MoV3O8 (Cm)

The starting structure is that of VO2 (C2/m), with 1/4 of the V replaced by Mo in one ordered arrangement.

PBE: plane-wave DFT, gave the structure
SevenNet-0: machine-learned potential, relaxed for itself
r2SCAN: meta-GGA DFT, relaxed for itself

Computing times, on virtual CPUs of a shared Intel Xeon (Granite Rapids) server
Method | k-points | One run
PBE | 9×9×5 | 2 min on 8 CPUs
r2SCAN | 9×9×5 | 85 s on 8 CPUs
HSE06 | 5×5×3 | 4.7 min on 6 CPUs
SevenNet-0 | n/a | under 1 s on 1 CPU
One run is the wall time to compute the 12-atom cell from scratch, at fixed geometry with those k-points, plus any analysis of its bands, orbitals and charges, which differs between methods.

The density of states is a broadened average over interpolated bands, and can be 20% or more from the value at the Fermi level itself. Bulk MoV3O8 was computed with parallel spins. At its relaxed geometry under PBE, the lower of two antiparallel starts ends about 60 meV per magnetic atom higher, and no other order was tried.

The crystal is monoclinic (Cm). Its primitive cell in POSCAR format:
MoV3O8
1.0
6.1071 -1.8987 0.0053
6.1071 1.8987 0.0053
-1.8785 0 6.2176
O V Mo
8 3 1
Direct
0.638 0.638 0.0035
0.3638 0.3638 0.9997
0.7663 0.7663 0.6642
0.2356 0.2356 0.3489
0.5598 0.5598 0.368
0.4411 0.4411 0.6329
0.8623 0.8623 0.2975
0.1352 0.1352 0.7023
0.6963 0.6963 0.2709
0.5982 0.5982 0.6955
0.4016 0.4016 0.3006
0.3017 0.3017 0.7159

At 0 K, SevenNet-0 finds no imaginary vibration at the zone centre.

Property | PBE | SevenNet-0 | r2SCAN
Formation energy (eV/atom) | −2.212 | n/a | n/a
Spin moment per atom (μB) | 0.41 | n/a | 0.42
Volume per atom (Å³) | 12.02 | 12.69 | 11.85
Bulk modulus (GPa) | n/a | 117 | n/a
Density of states within 0.4 eV of E_F (states/eV per atom) | 0.42 | n/a | 0.26

It has no band gap in PBE, and the states at the Fermi level are mainly V d.